Relaxed structures: Be4Zn2Se5Te

Biaxial strain was applied to Be4Zn2Se5Te in the (0001) plane. Positive strain is tensile. Indices refer to the conventional cell of the ordered crystal (P3m1). The atoms and the rest of the lattice relaxed, so that the only stress is the imposed one.

Be4Zn2Se5Te (P3m1), relaxed in HSE06 (VASP):
{"group": "P3m1", "cell": {"a": 3.816, "c": 18.933}, "sites": [["Be", "1b", "1/3", "2/3", 0.0098], ["Be", "1b", "1/3", "2/3", 0.3199], ["Be", "1c", "2/3", "1/3", 0.1651], ["Be", "1c", "2/3", "1/3", 0.8549], ["Se", "1b", "1/3", "2/3", 0.1277], ["Se", "1b", "1/3", "2/3", 0.4373], ["Se", "1c", "2/3", "1/3", 0.283], ["Se", "1c", "2/3", "1/3", 0.6173], ["Se", "1c", "2/3", "1/3", 0.9725], ["Te", "1b", "1/3", "2/3", 0.8074], ["Zn", "1b", "1/3", "2/3", 0.6686], ["Zn", "1c", "2/3", "1/3", 0.4883]]}

Be4Zn2Se5Te (P3m1), -0.5% biaxial strain in the (0001) plane, relaxed in HSE06 (VASP):
{"group": "P3m1", "cell": {"a": 3.797, "c": 18.972}, "sites": [["Be", "1b", "1/3", "2/3", 0.0099], ["Be", "1b", "1/3", "2/3", 0.3198], ["Be", "1c", "2/3", "1/3", 0.1651], ["Be", "1c", "2/3", "1/3", 0.8552], ["Se", "1b", "1/3", "2/3", 0.1276], ["Se", "1b", "1/3", "2/3", 0.437], ["Se", "1c", "2/3", "1/3", 0.2828], ["Se", "1c", "2/3", "1/3", 0.6171], ["Se", "1c", "2/3", "1/3", 0.9724], ["Te", "1b", "1/3", "2/3", 0.8074], ["Zn", "1b", "1/3", "2/3", 0.669], ["Zn", "1c", "2/3", "1/3", 0.4885]]}

Be4Zn2Se5Te (P3m1), -0.5% biaxial strain in the (0001) plane, relaxed in PBEsol (VASP):
{"group": "P3m1", "cell": {"a": 3.779, "c": 18.874}, "sites": [["Be", "1b", "1/3", "2/3", 0.0094], ["Be", "1b", "1/3", "2/3", 0.3205], ["Be", "1c", "2/3", "1/3", 0.1652], ["Be", "1c", "2/3", "1/3", 0.8544], ["Se", "1b", "1/3", "2/3", 0.1277], ["Se", "1b", "1/3", "2/3", 0.4382], ["Se", "1c", "2/3", "1/3", 0.2835], ["Se", "1c", "2/3", "1/3", 0.6172], ["Se", "1c", "2/3", "1/3", 0.972], ["Te", "1b", "1/3", "2/3", 0.806], ["Zn", "1b", "1/3", "2/3", 0.6685], ["Zn", "1c", "2/3", "1/3", 0.4892]]}

Be4Zn2Se5Te (P3m1), -0.5% biaxial strain in the (0001) plane, relaxed in r2SCAN (VASP):
{"group": "P3m1", "cell": {"a": 3.804, "c": 18.985}, "sites": [["Be", "1b", "1/3", "2/3", 0.0095], ["Be", "1b", "1/3", "2/3", 0.3212], ["Be", "1c", "2/3", "1/3", 0.1656], ["Be", "1c", "2/3", "1/3", 0.8539], ["Se", "1b", "1/3", "2/3", 0.1277], ["Se", "1b", "1/3", "2/3", 0.4387], ["Se", "1c", "2/3", "1/3", 0.2837], ["Se", "1c", "2/3", "1/3", 0.6171], ["Se", "1c", "2/3", "1/3", 0.9716], ["Te", "1b", "1/3", "2/3", 0.8055], ["Zn", "1b", "1/3", "2/3", 0.6679], ["Zn", "1c", "2/3", "1/3", 0.4892]]}

Be4Zn2Se5Te (P3m1), +0.5% biaxial strain in the (0001) plane, relaxed in HSE06 (VASP):
{"group": "P3m1", "cell": {"a": 3.835, "c": 18.895}, "sites": [["Be", "1b", "1/3", "2/3", 0.0097], ["Be", "1b", "1/3", "2/3", 0.32], ["Be", "1c", "2/3", "1/3", 0.1651], ["Be", "1c", "2/3", "1/3", 0.8547], ["Se", "1b", "1/3", "2/3", 0.1279], ["Se", "1b", "1/3", "2/3", 0.4376], ["Se", "1c", "2/3", "1/3", 0.2832], ["Se", "1c", "2/3", "1/3", 0.6174], ["Se", "1c", "2/3", "1/3", 0.9725], ["Te", "1b", "1/3", "2/3", 0.8074], ["Zn", "1b", "1/3", "2/3", 0.6682], ["Zn", "1c", "2/3", "1/3", 0.4881]]}

Be4Zn2Se5Te (P3m1), +0.5% biaxial strain in the (0001) plane, relaxed in PBEsol (VASP):
{"group": "P3m1", "cell": {"a": 3.817, "c": 18.791}, "sites": [["Be", "1b", "1/3", "2/3", 0.0092], ["Be", "1b", "1/3", "2/3", 0.3206], ["Be", "1c", "2/3", "1/3", 0.1652], ["Be", "1c", "2/3", "1/3", 0.8538], ["Se", "1b", "1/3", "2/3", 0.128], ["Se", "1b", "1/3", "2/3", 0.4388], ["Se", "1c", "2/3", "1/3", 0.284], ["Se", "1c", "2/3", "1/3", 0.6175], ["Se", "1c", "2/3", "1/3", 0.9721], ["Te", "1b", "1/3", "2/3", 0.8061], ["Zn", "1b", "1/3", "2/3", 0.6677], ["Zn", "1c", "2/3", "1/3", 0.4888]]}

Be4Zn2Se5Te (P3m1), +0.5% biaxial strain in the (0001) plane, relaxed in r2SCAN (VASP):
{"group": "P3m1", "cell": {"a": 3.842, "c": 18.909}, "sites": [["Be", "1b", "1/3", "2/3", 0.0093], ["Be", "1b", "1/3", "2/3", 0.3214], ["Be", "1c", "2/3", "1/3", 0.1656], ["Be", "1c", "2/3", "1/3", 0.8534], ["Se", "1b", "1/3", "2/3", 0.1279], ["Se", "1b", "1/3", "2/3", 0.4394], ["Se", "1c", "2/3", "1/3", 0.2841], ["Se", "1c", "2/3", "1/3", 0.6174], ["Se", "1c", "2/3", "1/3", 0.9717], ["Te", "1b", "1/3", "2/3", 0.8055], ["Zn", "1b", "1/3", "2/3", 0.6671], ["Zn", "1c", "2/3", "1/3", 0.4889]]}

Be4Zn2Se5Te (P3m1), +1% biaxial strain in the (0001) plane, relaxed in HSE06 (VASP):
{"group": "P3m1", "cell": {"a": 3.854, "c": 18.856}, "sites": [["Be", "1b", "1/3", "2/3", 0.0096], ["Be", "1b", "1/3", "2/3", 0.3201], ["Be", "1c", "2/3", "1/3", 0.1651], ["Be", "1c", "2/3", "1/3", 0.8544], ["Se", "1b", "1/3", "2/3", 0.128], ["Se", "1b", "1/3", "2/3", 0.438], ["Se", "1c", "2/3", "1/3", 0.2835], ["Se", "1c", "2/3", "1/3", 0.6176], ["Se", "1c", "2/3", "1/3", 0.9725], ["Te", "1b", "1/3", "2/3", 0.8074], ["Zn", "1b", "1/3", "2/3", 0.6678], ["Zn", "1c", "2/3", "1/3", 0.4879]]}

Be4Zn2Se5Te (P3m1), +1% biaxial strain in the (0001) plane, relaxed in PBEsol (VASP):
{"group": "P3m1", "cell": {"a": 3.836, "c": 18.751}, "sites": [["Be", "1b", "1/3", "2/3", 0.0091], ["Be", "1b", "1/3", "2/3", 0.3206], ["Be", "1c", "2/3", "1/3", 0.1651], ["Be", "1c", "2/3", "1/3", 0.8535], ["Se", "1b", "1/3", "2/3", 0.1282], ["Se", "1b", "1/3", "2/3", 0.4392], ["Se", "1c", "2/3", "1/3", 0.2842], ["Se", "1c", "2/3", "1/3", 0.6177], ["Se", "1c", "2/3", "1/3", 0.9722], ["Te", "1b", "1/3", "2/3", 0.8061], ["Zn", "1b", "1/3", "2/3", 0.6673], ["Zn", "1c", "2/3", "1/3", 0.4886]]}

Be4Zn2Se5Te (P3m1), +1% biaxial strain in the (0001) plane, relaxed in r2SCAN (VASP):
{"group": "P3m1", "cell": {"a": 3.861, "c": 18.871}, "sites": [["Be", "1b", "1/3", "2/3", 0.0092], ["Be", "1b", "1/3", "2/3", 0.3214], ["Be", "1c", "2/3", "1/3", 0.1655], ["Be", "1c", "2/3", "1/3", 0.8531], ["Se", "1b", "1/3", "2/3", 0.128], ["Se", "1b", "1/3", "2/3", 0.4397], ["Se", "1c", "2/3", "1/3", 0.2843], ["Se", "1c", "2/3", "1/3", 0.6176], ["Se", "1c", "2/3", "1/3", 0.9717], ["Te", "1b", "1/3", "2/3", 0.8056], ["Zn", "1b", "1/3", "2/3", 0.6668], ["Zn", "1c", "2/3", "1/3", 0.4887]]}

Be4Zn2Se5Te (P3m1), +1% biaxial strain in the (0001) plane, other dimensions held, relaxed in HSE06 (VASP):
{"group": "P3m1", "cell": {"a": 3.854, "c": 18.933}, "sites": [["Be", "1b", "1/3", "2/3", 0.0097], ["Be", "1b", "1/3", "2/3", 0.3201], ["Be", "1c", "2/3", "1/3", 0.1651], ["Be", "1c", "2/3", "1/3", 0.8545], ["Se", "1b", "1/3", "2/3", 0.1279], ["Se", "1b", "1/3", "2/3", 0.4379], ["Se", "1c", "2/3", "1/3", 0.2834], ["Se", "1c", "2/3", "1/3", 0.6175], ["Se", "1c", "2/3", "1/3", 0.9724], ["Te", "1b", "1/3", "2/3", 0.8073], ["Zn", "1b", "1/3", "2/3", 0.6679], ["Zn", "1c", "2/3", "1/3", 0.488]]}

Be4Zn2Se5Te (P3m1), +1% biaxial strain in the (0001) plane, other dimensions held, relaxed in PBEsol (VASP):
{"group": "P3m1", "cell": {"a": 3.836, "c": 18.832}, "sites": [["Be", "1b", "1/3", "2/3", 0.0092], ["Be", "1b", "1/3", "2/3", 0.3207], ["Be", "1c", "2/3", "1/3", 0.1652], ["Be", "1c", "2/3", "1/3", 0.8536], ["Se", "1b", "1/3", "2/3", 0.1281], ["Se", "1b", "1/3", "2/3", 0.4391], ["Se", "1c", "2/3", "1/3", 0.2841], ["Se", "1c", "2/3", "1/3", 0.6176], ["Se", "1c", "2/3", "1/3", 0.9721], ["Te", "1b", "1/3", "2/3", 0.8061], ["Zn", "1b", "1/3", "2/3", 0.6674], ["Zn", "1c", "2/3", "1/3", 0.4886]]}

Be4Zn2Se5Te (P3m1), +1% biaxial strain in the (0001) plane, other dimensions held, relaxed in r2SCAN (VASP):
{"group": "P3m1", "cell": {"a": 3.861, "c": 18.947}, "sites": [["Be", "1b", "1/3", "2/3", 0.0093], ["Be", "1b", "1/3", "2/3", 0.3215], ["Be", "1c", "2/3", "1/3", 0.1656], ["Be", "1c", "2/3", "1/3", 0.8532], ["Se", "1b", "1/3", "2/3", 0.1279], ["Se", "1b", "1/3", "2/3", 0.4396], ["Se", "1c", "2/3", "1/3", 0.2842], ["Se", "1c", "2/3", "1/3", 0.6175], ["Se", "1c", "2/3", "1/3", 0.9716], ["Te", "1b", "1/3", "2/3", 0.8055], ["Zn", "1b", "1/3", "2/3", 0.6669], ["Zn", "1c", "2/3", "1/3", 0.4888]]}
